MnRuP2 (Pmc21)

The starting structure is that of RuP (Pnma), with 1/2 of the Ru replaced by Mn in one ordered arrangement.

We optimised the atoms and lattice with plane-wave PBE in VASP, keeping the symmetry. We then ran r2SCAN+rVV10 (VASP) on the result. For comparison we relaxed it with the machine-learned potential MACE-MPA-0.

Computing times, on virtual CPUs of a shared server
Method | k-points | One run
PBE (VASP) | 13×6×7 | 3.6 min on 4 CPUs
r2SCAN+rVV10 (VASP) | 13×6×7 | 5.1 min on 6 CPUs
MACE-MPA-0 | n/a | under 1 s on 1 CPU
One run is the wall time to compute the 8-atom cell from scratch, at fixed geometry with those k-points, plus any analysis of its bands, orbitals and charges, which differs between methods.

The density of states is a broadened average over interpolated bands, and can be 20% or more from the value at the Fermi level itself. The formation energy's elemental references include antiferromagnetic fcc Mn and orthorhombic P. The spins were started parallel, and another order may lie lower.

Property | PBE | MACE-MPA-0 | r2SCAN+rVV10
Formation energy (eV/atom) | −0.601 | −0.634 | n/a
Spin moment per atom (μB) | 0.07 | n/a | 0.27
Volume per atom (Å³) | 12.44 | 12.37 | n/a
Bulk modulus (GPa) | n/a | 206 | n/a
Density of states at E_F (states/eV per atom) | 0.55 | n/a | 0.33

It has no band gap in PBE, and the states at the Fermi level are mainly Mn d and Ru d.

At 0 K, MACE-MPA-0 finds no imaginary vibration in a supercell of 32 atoms.

The crystal is orthorhombic (Pmc21). Its primitive cell in JSON:
{"lattice_angstrom": [[2.9876, 0.0, 0.0], [0.0, 6.0946, 0.0], [0.0, 0.0, 5.4636]], "species": ["P", "P", "P", "P", "Mn", "Mn", "Ru", "Ru"], "fractional": [[0.5, 0.8254, 0.3067], [0.0, 0.7034, 0.6892], [0.5, 0.1746, 0.8067], [0.0, 0.2966, 0.1892], [0.0, 0.0376, 0.5014], [0.0, 0.9624, 0.0014], [0.5, 0.4426, 0.5026], [0.5, 0.5574, 0.0026]]}